Relaxed structures: YSc2N3

In YSc2N3, every Sc atom was replaced by Al, Ga or In. Each began in the structure of YSc2N3, and the atoms and the lattice relaxed within its symmetry.

YAl2N3 (C2/c), relaxed in r2SCAN (VASP):
{"group": "C2/c", "cell": {"a": 5.177, "b": 9.958, "c": 5.282, "beta": 106.46}, "sites": [["Al", "4e", 0, 0.1275, 0.25], ["Al", "4e", 0, 0.2441, 0.75], ["N", "4d", 0.25, 0.25, 0.5], ["N", "8f", 0.2296, 0.1065, 0.0245], ["Y", "4e", 0, 0.4272, 0.25]]}

YAl2N3 (C2/c), relaxed in PBEsol (VASP):
{"group": "C2/c", "cell": {"a": 5.283, "b": 9.518, "c": 5.279, "beta": 107.17}, "sites": [["Al", "4e", 0, 0.1009, 0.75], ["Al", "4e", 0, 0.24, 0.25], ["N", "4c", 0.25, 0.25, 0], ["N", "8f", 0.2202, 0.0977, 0.51], ["Y", "4e", 0, 0.421, 0.75]]}

YGa2N3 (C2/c), unstable to distortion according to a learned potential, relaxed in PBEsol (VASP):
{"group": "C2/c", "cell": {"a": 5.343, "b": 9.764, "c": 5.387, "beta": 105.97}, "sites": [["Ga", "4e", 0, 0.0962, 0.25], ["Ga", "4e", 0, 0.2391, 0.75], ["N", "4d", 0.25, 0.25, 0.5], ["N", "8f", 0.2257, 0.0946, 0.0126], ["Y", "4e", 0, 0.4153, 0.25]]}

YIn2N3 (C2/c), relaxed in PBEsol (VASP):
{"group": "C2/c", "cell": {"a": 5.709, "b": 10.085, "c": 5.784, "beta": 108.33}, "sites": [["In", "4e", 0, 0.084, 0.25], ["In", "4e", 0, 0.2467, 0.75], ["N", "4d", 0.25, 0.25, 0.5], ["N", "8f", 0.2442, 0.0859, 0.0037], ["Y", "4e", 0, 0.4129, 0.25]]}

YGa2N3 (C2/c), held on the lattice of YSc2N3, relaxed in r2SCAN (VASP):
{"group": "C2/c", "cell": {"a": 5.695, "b": 9.874, "c": 5.682, "beta": 109.27}, "sites": [["Ga", "4e", 0, 0.0925, 0.75], ["Ga", "4e", 0, 0.2286, 0.25], ["N", "4c", 0.25, 0.25, 0], ["N", "8f", 0.2205, 0.092, 0.503], ["Y", "4e", 0, 0.415, 0.75]]}

YGa2N3 (C2/c), held on the lattice of YSc2N3, relaxed in PBEsol (VASP):
{"group": "C2/c", "cell": {"a": 5.648, "b": 9.792, "c": 5.636, "beta": 109.28}, "sites": [["Ga", "4e", 0, 0.0923, 0.75], ["Ga", "4e", 0, 0.2325, 0.25], ["N", "4c", 0.25, 0.25, 0], ["N", "8f", 0.2225, 0.0927, 0.5042], ["Y", "4e", 0, 0.415, 0.75]]}
